Relaxed structures: IrO2

Hydrostatic pressure was applied to IrO2. The atoms and the lattice relaxed at each pressure.

IrO2 (P42/mnm), relaxed in LDA (Quantum ESPRESSO):
{"group": "P4_2/mnm", "cell": {"a": 4.443, "c": 3.14}, "sites": [["Ir", "2a", 0, 0, 0], ["O", "4f", 0.1911, 0.8089, 0.5]]}

IrO2 (P42/mnm), at 3 GPa, relaxed in PBEsol (VASP):
{"group": "P4_2/mnm", "cell": {"a": 4.466, "c": 3.159}, "sites": [["Ir", "2a", 0, 0, 0], ["O", "4f", 0.191, 0.809, 0.5]]}

IrO2 (P42/mnm), at 3 GPa, relaxed in LDA (Quantum ESPRESSO):
{"group": "P4_2/mnm", "cell": {"a": 4.426, "c": 3.135}, "sites": [["Ir", "2a", 0, 0, 0], ["O", "4f", 0.191, 0.809, 0.5]]}

IrO2 (P42/mnm), at 6 GPa, relaxed in PBEsol (VASP):
{"group": "P4_2/mnm", "cell": {"a": 4.448, "c": 3.155}, "sites": [["Ir", "2a", 0, 0, 0], ["O", "4f", 0.1909, 0.8091, 0.5]]}

IrO2 (P42/mnm), at 6 GPa, relaxed in LDA (Quantum ESPRESSO):
{"group": "P4_2/mnm", "cell": {"a": 4.409, "c": 3.13}, "sites": [["Ir", "2a", 0, 0, 0], ["O", "4f", 0.1908, 0.8092, 0.5]]}

IrO2 (P42/mnm), at 9 GPa, relaxed in PBEsol (VASP):
{"group": "P4_2/mnm", "cell": {"a": 4.431, "c": 3.15}, "sites": [["Ir", "2a", 0, 0, 0], ["O", "4f", 0.1907, 0.8093, 0.5]]}

IrO2 (P42/mnm), at 9 GPa, relaxed in LDA (Quantum ESPRESSO):
{"group": "P4_2/mnm", "cell": {"a": 4.393, "c": 3.126}, "sites": [["Ir", "2a", 0, 0, 0], ["O", "4f", 0.1907, 0.8093, 0.5]]}

IrO2 (P42/mnm), at 12 GPa, relaxed in PBEsol (VASP):
{"group": "P4_2/mnm", "cell": {"a": 4.414, "c": 3.146}, "sites": [["Ir", "2a", 0, 0, 0], ["O", "4f", 0.1906, 0.8094, 0.5]]}

IrO2 (P42/mnm), at 12 GPa, relaxed in LDA (Quantum ESPRESSO):
{"group": "P4_2/mnm", "cell": {"a": 4.378, "c": 3.122}, "sites": [["Ir", "2a", 0, 0, 0], ["O", "4f", 0.1906, 0.8094, 0.5]]}
